CuSiS3 (Pmma)

CuSiS3 was built from CuSiO3 (Pmma) by replacing O by S.

Structure relaxed by rVV10 in our DFT code. Relaxed separately: the hybrid HSE06+D3(BJ) (our DFT code) and r2SCAN+D3(BJ) (our DFT code).

Computing times, on virtual CPUs of a shared AMD EPYC server
Method | k-points | One run
rVV10 (our DFT code) | 3×10×6 | 44 s on 1 CPU
r2SCAN+D3(BJ) (our DFT code) | 3×10×6 | 36 s on 1 CPU
r2SCAN+SOC (VASP) | 3×10×6 | not given
TM (VASP) | 3×10×6 | not given
HISS (our DFT code) | 2×5×3 | 69 s on 1 CPU
HSE06+D3(BJ) (our DFT code) | 3×10×6 | 62 s on 4 CPUs
PBEsol+DMFT (w2dynamics) | 10×6×4 | not given
One run is the wall time to compute the 10-atom cell from scratch, at fixed geometry with those k-points, plus any analysis of its bands, orbitals and charges, which differs between methods. DMFT's k-points and times are for primitive cells, which can have fewer atoms, and one run covers its bands and all the iterations of its loop.

A machine-learned potential finds that this structure, once disturbed, distorts and gains at least 26 meV per atom. The formation energy's elemental references include the S8 molecule. HSE06+D3(BJ) (our DFT code): In tests on layered crystals, this functional made a layer's own lattice about 1% too small, and put the layers about 3% too close. HSE06+D3(BJ) tends to make a metal's bands too wide and its moments too large, so a GGA is often nearer to measurement. The density of states is a broadened average over interpolated bands, and can be 20% or more from the value at the Fermi level itself. The geometry comes from the rVV10 functional, which tends to make lattice constants too large, by up to about 3%.

Property | rVV10 | HSE06+D3(BJ) | r2SCAN+D3(BJ)
Formation energy (eV/atom) | −0.469 | −0.480 | −0.513
Volume per atom (Å³) | 21.03 | 19.51 | 20.18
Bulk modulus (GPa) | 31 | 39 | 34
Density of states within 0.4 eV of E_F (states/eV per atom) | 0.38 | 0.23 | 0.35
Shear modulus (GPa) | 13 | 18 | 16

It has no band gap in rVV10, and the states at the Fermi level are mainly S p and Cu d. It has none in HSE06+D3(BJ) either. Dynamical mean-field theory (PBEsol+DMFT in w2dynamics; U = 9.4 eV and J = 0.98 eV on Cu d; a static U of 3 eV on S p) describes the paramagnet at 600 K. Such results depend on U and J, and some true Mott insulators stay metals. The paramagnet is a Fermi liquid. It has a mass enhancement of 1.0 and no large unscreened d moment.

At 0 K, rVV10 finds no imaginary vibration at the zone centre.

data_CuSiS3
_symmetry_space_group_name_H-M 'Pmma'
_symmetry_Int_Tables_number 51
_cell_length_a 10.335
_cell_length_b 3.462
_cell_length_c 5.878
_cell_angle_alpha 90
_cell_angle_beta 90
_cell_angle_gamma 90
loop_
_atom_site_label
_atom_site_fract_x
_atom_site_fract_y
_atom_site_fract_z
S1 0.25 0 0.6396
S2 0.0712 0.5 0.2224
Si1 0.25 0.5 0.4088
Cu1 0 0 0